Relaxed structures: SnSi3C2Ge2

In SnSi3C2Ge2, one Sn atom in 4 was replaced by Ga or Bi. All runs used one cell of 32 atoms, in which the atoms and the lattice relaxed.

SnSi3C2Ge2 (R3m), relaxed in PBEsol (GPAW):
{"group": "R3m", "cell": {"a": 3.603, "c": 36.098}, "sites": [["C", "3a", 0, 0, 0.2508], ["C", "3a", 0, 0, 0.7444], ["Ge", "3a", 0, 0, 0.5039], ["Ge", "3a", 0, 0, 0.9976], ["Si", "3a", 0, 0, 0.198], ["Si", "3a", 0, 0, 0.6922], ["Si", "3a", 0, 0, 0.9316], ["Sn", "3a", 0, 0, 0.4315]]}

Ga substituting for Sn in SnSi3C2Ge2 (R3m), 1 in 4, relaxed in PBEsol (GPAW):
{"group": "R3m", "cell": {"a": 7.126, "c": 36.238}, "sites": [["C", "3a", 0, 0, 0.2507], ["C", "3a", 0, 0, 0.7446], ["C", "9b", 0.0018, 0.5009, 0.2507], ["C", "9b", 0.1708, 0.3417, 0.0786], ["Ga", "3a", 0, 0, 0.4285], ["Ge", "3a", 0, 0, 0.4984], ["Ge", "3a", 0, 0, 0.9978], ["Ge", "9b", 0.0013, 0.5007, 0.9978], ["Ge", "9b", 0.0031, 0.5015, 0.5035], ["Si", "3a", 0, 0, 0.1981], ["Si", "3a", 0, 0, 0.6929], ["Si", "3a", 0, 0, 0.9318], ["Si", "9b", 0.0098, 0.5049, 0.198], ["Si", "9b", 0.1668, 0.3336, 0.2655], ["Si", "9b", 0.1669, 0.3337, 0.027], ["Sn", "9b", 0.1675, 0.3349, 0.7646]]}

Bi substituting for Sn in SnSi3C2Ge2 (R3m), 1 in 4, relaxed in PBEsol (GPAW):
{"group": "R3m", "cell": {"a": 7.27, "c": 36.153}, "sites": [["Bi", "3a", 0, 0, 0.567], ["C", "3a", 0, 0, 0.2559], ["C", "3a", 0, 0, 0.7495], ["C", "9b", 0.0041, 0.502, 0.749], ["C", "9b", 0.1731, 0.3462, 0.59], ["Ge", "3a", 0, 0, 0.0026], ["Ge", "3a", 0, 0, 0.4909], ["Ge", "9b", 0.0002, 0.5001, 0.0023], ["Ge", "9b", 0.0011, 0.5006, 0.4962], ["Si", "3a", 0, 0, 0.068], ["Si", "3a", 0, 0, 0.3083], ["Si", "3a", 0, 0, 0.8022], ["Si", "9b", 0.0064, 0.5032, 0.8016], ["Si", "9b", 0.1672, 0.3344, 0.4018], ["Si", "9b", 0.1674, 0.3349, 0.6421], ["Sn", "9b", 0.167, 0.334, 0.9021]]}
